SrS3 (Pc)

SrS3 was built from BaSe3 (Pc) by replacing Ba by Sr, then replacing Se by S.

The geometry is from r2SCAN (our DFT code, 500 eV cutoff) under symmetry constraints. Single-point runs followed with the hybrid HSE06 (our DFT code). Values from PBEsol (our DFT code) follow a separate relaxation.

Computing times, on virtual CPUs of a shared AMD EPYC server
Method | k-points | One run
r2SCAN (our DFT code) | 7×4×5 | 1.8 min on 1 CPU
PBEsol (our DFT code) | 7×4×5 | 43 s on 1 CPU
mTASK (VASP) | 7×4×5 | not given
r2SCAN+D3(BJ)-ATM (our DFT code) | 7×4×5 | 50 s on 1 CPU
HSE06 (our DFT code) | 4×2×3 | 62 s on 1 CPU
Hartree-Fock (our DFT code) | 4×2×3 | 2 min on 1 CPU
One run is the wall time to compute the 8-atom cell from scratch, at fixed geometry with those k-points, plus any analysis of its bands, orbitals and charges, which differs between methods.

The formation energy's elemental references include the S8 molecule.

data_SrS3
_symmetry_space_group_name_H-M 'Pc'
_symmetry_Int_Tables_number 7
_cell_length_a 5.211
_cell_length_b 7.018
_cell_length_c 7.107
_cell_angle_alpha 90
_cell_angle_beta 129.16
_cell_angle_gamma 90
loop_
_atom_site_label
_atom_site_fract_x
_atom_site_fract_y
_atom_site_fract_z
S1 0.0169 0.2213 0.5289
S2 0.379 0.1127 0.5187
S3 0.7187 0.3911 0.2207
Sr1 0.0298 0.2426 0.9971

Sr has 8 S at 3.01 to 3.29 Å.

Band gap (eV): r2SCAN gives 1.50, HSE06 gives 2.27, PBEsol gives 1.11
Formation energy (eV/atom): r2SCAN gives −1.233, PBEsol gives −1.092
Volume per atom (Å³): r2SCAN gives 25.19, PBEsol gives 23.94
Mean static permittivity: r2SCAN gives 8.8
Bulk modulus (GPa): PBEsol gives 36
Harmonic-mean electron mass (m_e): PBEsol gives 0.600

In r2SCAN the valence edge is mainly S p; the conduction edge is mainly S p. Hartree-Fock typically makes a semiconductor's gap 5.9 eV too wide. Hartree-Fock in our DFT code disagrees on the band gap, giving 8.91 eV. r2SCAN+D3(BJ)-ATM in our DFT code disagrees on the harmonic-mean electron mass, giving 0.894 m_e.

At 0 K, r2SCAN finds no imaginary vibration at the zone centre.